Relaxed structures: CuAsSe2

Sheets with different numbers of (001) layers were taken from layered CuAsSe2, stacked as in the bulk. Indices refer to the conventional cell of the ordered crystal (Pnma). Each sheet stands free in vacuum, and its atoms and in-plane lattice relaxed.

CuAsSe2 (Pnma), relaxed in r2SCAN+rVV10:
{"group": "Pnma", "cell": {"a": 6.182, "b": 3.816, "c": 14.755}, "sites": [["As", "4c", 0.2499, 0.25, 0.067], ["Cu", "4c", 0.2397, 0.25, 0.827], ["Se", "4c", 0.133, 0.25, 0.4071], ["Se", "4c", 0.1428, 0.75, 0.1732]]}

A sheet of CuAsSe2 (Pnma), 1 layer, relaxed in r2SCAN+D3(BJ):
8
Lattice="6.2391 0 0 0 3.7617 0 0 0 18.4247" pbc="T T F"
As 1.713 0.94 6.625
Se 4.025 0.94 6.831
Cu 4.816 2.821 8.039
Se 0.943 2.821 8.136
Se 4.062 2.821 10.289
Cu 1.696 2.821 10.385
Se 0.905 0.94 11.594
As 4.833 0.94 11.8

A sheet of CuAsSe2 (Pnma), 1 layer, relaxed in rVV10:
8
Lattice="6.3692 0 0 0 3.9298 0 0 0 18.4247" pbc="T T F"
As 1.752 0.982 6.623
Se 4.115 0.982 6.853
Cu 4.91 2.947 7.996
Se 0.96 2.947 8.121
Se 4.144 2.947 10.304
Cu 1.725 2.947 10.429
Se 0.93 0.982 11.572
As 4.937 0.982 11.802

A sheet of CuAsSe2 (Pnma), 1 layer, relaxed in r2SCAN+rVV10:
8
Lattice="6.2397 0 0 0 3.7698 0 0 0 18.4247" pbc="T T F"
As 1.714 0.942 6.628
Se 4.026 0.942 6.842
Cu 4.816 2.827 8.041
Se 0.942 2.827 8.136
Se 4.062 2.827 10.289
Cu 1.697 2.827 10.384
Se 0.906 0.942 11.583
As 4.834 0.942 11.797

A sheet of CuAsSe2 (Pnma), 2 layers, relaxed in r2SCAN+D3(BJ):
16
Lattice="6.2114 0 0 0 3.7848 0 0 0 25.9521" pbc="T T F"
As 1.597 0.946 6.678
Se 3.903 0.946 6.905
Cu 4.673 2.839 8.104
Se 0.823 2.839 8.179
Cu 1.637 2.839 10.409
Se 4.003 2.839 10.39
Se 0.827 0.946 11.601
As 4.672 0.946 11.96
As 1.539 2.839 13.992
Se 5.384 2.839 14.351
Cu 4.574 0.946 15.544
Se 2.209 0.946 15.562
Cu 1.539 0.946 17.848
Se 5.388 0.946 17.773
Se 2.308 2.839 19.047
As 4.615 2.839 19.274

A sheet of CuAsSe2 (Pnma), 2 layers, relaxed in rVV10:
16
Lattice="6.3507 0 0 0 3.9162 0 0 0 25.9521" pbc="T T F"
As 1.688 0.979 6.599
Se 4.053 0.979 6.818
Cu 4.835 2.937 7.974
Se 0.899 2.937 8.102
Se 4.159 2.937 10.325
Cu 1.742 2.937 10.382
Se 0.933 0.979 11.578
As 4.846 0.979 11.907
As 1.505 2.937 14.045
Se 5.418 2.937 14.374
Se 2.192 0.979 15.628
Cu 4.609 0.979 15.57
Se 5.451 0.979 17.85
Cu 1.516 0.979 17.978
Se 2.297 2.937 19.134
As 4.662 2.937 19.353

A sheet of CuAsSe2 (Pnma), 2 layers, relaxed in r2SCAN+rVV10:
16
Lattice="6.2149 0 0 0 3.7895 0 0 0 25.9521" pbc="T T F"
As 1.593 0.947 6.672
Se 3.902 0.947 6.904
Cu 4.672 2.842 8.096
Se 0.82 2.842 8.172
Cu 1.634 2.842 10.401
Se 4.001 2.842 10.384
Se 0.826 0.947 11.595
As 4.672 0.947 11.956
As 1.543 2.842 13.996
Se 5.388 2.842 14.357
Se 2.213 0.947 15.568
Cu 4.581 0.947 15.551
Se 5.395 0.947 17.78
Cu 1.543 0.947 17.856
Se 2.313 2.842 19.048
As 4.621 2.842 19.28
